Relaxed structures: Ti2AlC

In Ti2AlC, every C atom was replaced by B or N. Each began in the structure of Ti2AlC, and the atoms and the lattice relaxed within its symmetry.

Ti2AlC (P63/mmc), relaxed in WC (Quantum ESPRESSO):
{"group": "P6_3/mmc", "cell": {"a": 3.043, "c": 13.654}, "sites": [["Al", "2d", "1/3", "2/3", 0.75], ["C", "2a", 0, 0, 0], ["Ti", "4f", "1/3", "2/3", 0.0834]]}

Ti2AlC (P63/mmc), relaxed in BLYP (SIESTA):
{"group": "P6_3/mmc", "cell": {"a": 3.118, "c": 13.895}, "sites": [["Al", "2d", "1/3", "2/3", 0.75], ["C", "2a", 0, 0, 0], ["Ti", "4f", "1/3", "2/3", 0.0831]]}

Ti2AlB (P63/mmc), relaxed in WC (Quantum ESPRESSO):
{"group": "P6_3/mmc", "cell": {"a": 3.126, "c": 13.988}, "sites": [["Al", "2d", "1/3", "2/3", 0.75], ["B", "2a", 0, 0, 0], ["Ti", "4f", "1/3", "2/3", 0.0864]]}

Ti2AlB (P63/mmc), relaxed in r2SCAN (our DFT code):
{"group": "P6_3/mmc", "cell": {"a": 3.141, "c": 14.071}, "sites": [["Al", "2d", "1/3", "2/3", 0.75], ["B", "2a", 0, 0, 0], ["Ti", "4f", "1/3", "2/3", 0.0862]]}

Ti2AlB (P63/mmc), relaxed in BLYP (SIESTA):
{"group": "P6_3/mmc", "cell": {"a": 3.205, "c": 14.234}, "sites": [["Al", "2d", "1/3", "2/3", 0.75], ["B", "2a", 0, 0, 0], ["Ti", "4f", "1/3", "2/3", 0.0856]]}

Ti2AlN (P63/mmc), relaxed in BLYP (SIESTA):
{"group": "P6_3/mmc", "cell": {"a": 3.042, "c": 13.79}, "sites": [["Al", "2d", "1/3", "2/3", 0.75], ["N", "2a", 0, 0, 0], ["Ti", "4f", "1/3", "2/3", 0.0854]]}

Ti2AlB (P63/mmc), held on the lattice of Ti2AlC, relaxed in PBEsol (our DFT code):
{"group": "P6_3/mmc", "cell": {"a": 3.037, "c": 13.635}, "sites": [["Al", "2d", "1/3", "2/3", 0.75], ["B", "2a", 0, 0, 0], ["Ti", "4f", "1/3", "2/3", 0.0889]]}

Ti2AlB (P63/mmc), held on the lattice of Ti2AlC, relaxed in WC (Quantum ESPRESSO):
{"group": "P6_3/mmc", "cell": {"a": 3.043, "c": 13.654}, "sites": [["Al", "2d", "1/3", "2/3", 0.75], ["B", "2a", 0, 0, 0], ["Ti", "4f", "1/3", "2/3", 0.0889]]}

Ti2AlB (P63/mmc), held on the lattice of Ti2AlC, relaxed in BLYP (SIESTA):
{"group": "P6_3/mmc", "cell": {"a": 3.117, "c": 13.897}, "sites": [["Al", "2d", "1/3", "2/3", 0.75], ["B", "2a", 0, 0, 0], ["Ti", "4f", "1/3", "2/3", 0.088]]}
